Relaxed structures: GaAs

In GaAs, one As atom in 24 was replaced by S or Cl. All runs used one cell of 48 atoms, in which the atoms and the lattice relaxed.

S substituting for As in GaAs (P63mc), 1 in 24, relaxed in r2SCAN:
{"group": "R3", "cell": {"a": 13.871, "c": 19.725}, "sites": [["As", "3a", 0, 0, 0.0413], ["As", "3a", 0, 0, 0.3747], ["As", "9b", 0, 0.4992, 0.7087], ["As", "9b", 0, 0.6673, 0.2084], ["As", "9b", 0, 0.1677, 0.8741], ["As", "9b", 0.0002, 0.167, 0.2086], ["As", "9b", 0.0007, 0.5013, 0.3753], ["As", "9b", 0.1661, 0.0002, 0.5424], ["As", "9b", 0.1663, 0.8322, 0.3761], ["Ga", "3a", 0, 0, 0.1668], ["Ga", "3a", 0, 0, 0.4996], ["Ga", "3a", 0, 0, 0.835], ["Ga", "9b", 0.0002, 0.4997, 0.8336], ["Ga", "9b", 0.0004, 0.1677, 0.3333], ["Ga", "9b", 0.0008, 0.501, 0.1675], ["Ga", "9b", 0.0012, 0.6675, 0.9999], ["Ga", "9b", 0.1647, 0.4979, 0.3334], ["Ga", "9b", 0.1664, 0.4995, 0.6663], ["Ga", "9b", 0.1671, 0.3344, 0.8334], ["S", "3a", 0, 0, 0.7082]]}

S substituting for As in GaAs (P63mc), 1 in 24, relaxed in PBEsol:
{"group": "R3", "cell": {"a": 13.85, "c": 19.683}, "sites": [["As", "3a", 0, 0, 0.3745], ["As", "3a", 0, 0, 0.7077], ["As", "9b", 0, 0.4991, 0.042], ["As", "9b", 0.0001, 0.6674, 0.5418], ["As", "9b", 0.0001, 0.1678, 0.2073], ["As", "9b", 0.0003, 0.1669, 0.5419], ["As", "9b", 0.0006, 0.5014, 0.7086], ["As", "9b", 0.1659, 0.0003, 0.8758], ["As", "9b", 0.1661, 0.8321, 0.7096], ["Ga", "3a", 0, 0, 0.1678], ["Ga", "3a", 0, 0, 0.5], ["Ga", "3a", 0, 0, 0.8326], ["Ga", "9b", 0.0001, 0.4996, 0.1671], ["Ga", "9b", 0.0006, 0.1679, 0.6666], ["Ga", "9b", 0.001, 0.5011, 0.5011], ["Ga", "9b", 0.0014, 0.6676, 0.3333], ["Ga", "9b", 0.1653, 0.4984, 0.6671], ["Ga", "9b", 0.1664, 0.4994, 0.9994], ["Ga", "9b", 0.1672, 0.3345, 0.1667], ["S", "3a", 0, 0, 0.0414]]}

Cl substituting for As in GaAs (P63mc), 1 in 24, relaxed in r2SCAN:
{"group": "R3", "cell": {"a": 13.915, "c": 19.814}, "sites": [["As", "3a", 0, 0, 0.041], ["As", "3a", 0, 0, 0.3763], ["As", "9b", 0.0002, 0.1682, 0.5411], ["As", "9b", 0.0002, 0.6672, 0.2079], ["As", "9b", 0.0004, 0.1665, 0.2088], ["As", "9b", 0.0012, 0.5016, 0.0424], ["As", "9b", 0.1641, 0.4973, 0.5424], ["As", "9b", 0.1657, 0.8307, 0.71], ["As", "9b", 0.1665, 0.334, 0.0421], ["Cl", "3a", 0, 0, 0.7047], ["Ga", "3a", 0, 0, 0.1663], ["Ga", "3a", 0, 0, 0.5016], ["Ga", "3a", 0, 0, 0.8437], ["Ga", "9b", 0.0004, 0.1678, 0.0006], ["Ga", "9b", 0.0008, 0.1844, 0.6628], ["Ga", "9b", 0.001, 0.5003, 0.833], ["Ga", "9b", 0.0011, 0.6677, 0.9993], ["Ga", "9b", 0.1661, 0.8323, 0.5001], ["Ga", "9b", 0.1661, 0.0001, 0.3334], ["Ga", "9b", 0.1668, 0.3345, 0.8345]]}

Cl substituting for As in GaAs (P63mc), 1 in 24, relaxed in PBEsol:
{"group": "R3", "cell": {"a": 13.893, "c": 19.762}, "sites": [["As", "3a", 0, 0, 0.3739], ["As", "3a", 0, 0, 0.7095], ["As", "9b", 0.0001, 0.1679, 0.8745], ["As", "9b", 0.0002, 0.6673, 0.5412], ["As", "9b", 0.0006, 0.1665, 0.5421], ["As", "9b", 0.0013, 0.5019, 0.3758], ["As", "9b", 0.1639, 0.4971, 0.8754], ["As", "9b", 0.1656, 0.8303, 0.0433], ["As", "9b", 0.1663, 0.334, 0.3753], ["Cl", "3a", 0, 0, 0.0393], ["Ga", "3a", 0, 0, 0.1765], ["Ga", "3a", 0, 0, 0.4994], ["Ga", "3a", 0, 0, 0.8347], ["Ga", "9b", 0, 0.1662, 0.6667], ["Ga", "9b", 0.0003, 0.1679, 0.3337], ["Ga", "9b", 0.0009, 0.1834, 0.9967], ["Ga", "9b", 0.0009, 0.5002, 0.1664], ["Ga", "9b", 0.0014, 0.6679, 0.3327], ["Ga", "9b", 0.1658, 0.8324, 0.8336], ["Ga", "9b", 0.167, 0.3348, 0.1678]]}
